Trigonal Cd4MgSTe4 from first principles

Cd4MgSTe4 was built from Cd4ZnSTe4 (R3m; itself made from CdTe by substitution) by replacing Zn by Mg.

Method
Structure relaxed by r2SCAN in our DFT code. Also run on that structure: G0W0@r2SCAN (VASP). Relaxed separately: PBEsol (our DFT code).

Computing times, on virtual CPUs of a shared AMD EPYC server
Method | k-points | One run
r2SCAN (our DFT code) | 6×6×6 | 2.9 min on 1 CPU
PBEsol (our DFT code) | 6×6×6 | 1.7 min on 1 CPU
OFR2 (VASP) | 6×6×6 | not given
r2SCAN+SOC (our DFT code) | 6×6×6 | 2 min on 12 CPUs
HISS (our DFT code) | 4×4×4 | 1.7 min on 4 CPUs
HSE06 (our DFT code) | 4×4×4 | 2.2 min on 4 CPUs
G0W0@r2SCAN (VASP) | 3×3×3 | not given
One run is the wall time to compute the 10-atom cell from scratch, at fixed geometry with those k-points, plus any analysis of its bands, orbitals and charges, which differs between methods. Semilocal runs correct the energies, forces and stresses of HISS (our DFT code) and HSE06 (our DFT code) for a coarse k-mesh, and a single run's time leaves them out.

The G0W0@r2SCAN gap is rough, as its basis and k-mesh aren't fully converged. Spin-orbit coupling is left out of the properties listed below, though the crystal holds Te. The formation energy's elemental references include the S8 molecule.

Properties
Property | r2SCAN | G0W0@r2SCAN | PBEsol
Band gap (eV) | 0.86 | 1.34 | 0.39
Formation energy (eV/atom) | −0.686 | n/a | −0.492
Volume per atom (Å³) | 32.86 | n/a | 31.99
Bulk modulus (GPa) | 42 | n/a | 42
Harmonic-mean electron mass (m_e) | 0.147 | n/a | 0.086
Harmonic-mean hole mass (m_e) | 0.30 | n/a | 0.19

In r2SCAN the gap is direct; the valence edge is mainly Te p.

Stability
At 0 K, PBEsol finds no imaginary vibration at the zone centre.

Structure
data_Cd4MgSTe4
_symmetry_space_group_name_H-M 'R3m'
_symmetry_Int_Tables_number 160
_cell_length_a 4.53
_cell_length_b 4.53
_cell_length_c 55.484
_cell_angle_alpha 90
_cell_angle_beta 90
_cell_angle_gamma 120
loop_
_atom_site_label
_atom_site_fract_x
_atom_site_fract_y
_atom_site_fract_z
S1 0 0 0.5488
Mg1 0 0 0.8028
Cd1 0 0 0.9976
Cd2 0 0 0.5947
Cd3 0 0 0.2042
Cd4 0 0 0.4003
Te1 0 0 0.9466
Te2 0 0 0.153
Te3 0 0 0.7524
Te4 0 0 0.3494

Mg has 4 Te at 2.78 to 2.80 Å.